Crystal record: Hf2MoNi (P4/mmm)

This crystal was derived from Ti2MoPd (P4/mmm) by replacing Ti by Hf, then replacing Pd by Ni.

We optimised the atoms and lattice with plane-wave r2SCAN in our DFT code, keeping the symmetry. For comparison we relaxed it with the hybrid HSE06 (our DFT code) and PBEsol (our DFT code).

Computing times, on virtual CPUs of a shared AMD EPYC server
Method | k-points | One run
r2SCAN (our DFT code) | 11×11×6 | 36 s on 1 CPU
r2SCAN (VASP) | 11×11×6 | not given
PBEsol (our DFT code) | 11×11×6 | 30 s on 1 CPU
SCAN (VASP) | 11×11×6 | not given
HSE06 (our DFT code) | 9×9×5 | 32 s on 4 CPUs
RPA@r2SCAN (VASP) | n/a | not given
One run is the wall time to compute the 4-atom cell from scratch, at fixed geometry with those k-points, plus any analysis of its bands, orbitals and charges, which differs between methods. The RPA's time for a cell covers about twenty starts of its program, on the primitive cell and several k-meshes, which count as one run.

The properties listed below are for a state with no moment on Ni. HSE06 tends to make a metal's bands too wide and its moments too large, so a GGA is often nearer to measurement. The density of states is a broadened average over interpolated bands, and can be 20% or more from the value at the Fermi level itself.

The crystal is tetragonal (P4/mmm). Its primitive cell in fractional coordinates:
a, b, c = 3.271, 3.271, 6.362 Å; α, β, γ = 90°, 90°, 90°
Hf 0 0 0.2524
Hf 0 0 0.7476
Mo 0.5 0.5 0
Ni 0.5 0.5 0.5

Formation energy (eV/atom): r2SCAN gives −0.242, HSE06 gives −0.218, PBEsol gives −0.261
Volume per atom (Å³): r2SCAN gives 17.02, HSE06 gives 17.17, PBEsol gives 16.62
Bulk modulus (GPa): HSE06 gives 155, PBEsol gives 165
Density of states at E_F (states/eV per atom): r2SCAN gives 0.83, HSE06 gives 0.61, PBEsol gives 0.86
Shear modulus (GPa): HSE06 gives 57, PBEsol gives 62
Debye temperature from elasticity (K): HSE06 gives 279, PBEsol gives 287

It has no band gap in r2SCAN, and the states at the Fermi level are mainly Hf d and Mo d. It has none in HSE06 either.

At 0 K, r2SCAN finds no imaginary vibration at the zone centre, though the machine-learned potential MACE-MPA-0 finds it unstable, with imaginary vibration in a supercell of 16 atoms (down to 73i cm⁻¹). The RPA's numerical error is about 5 meV per atom in a crystal with a clear gap and 15 in one without, or at times three times that, so it doesn't resolve smaller differences. Its formation energies count from magnetic elements whose own energies can be 0.1 to 0.2 eV per atom off. In RPA@r2SCAN (VASP), at the r2SCAN geometry, this crystal's formation energy from the elements is −0.231 eV/atom.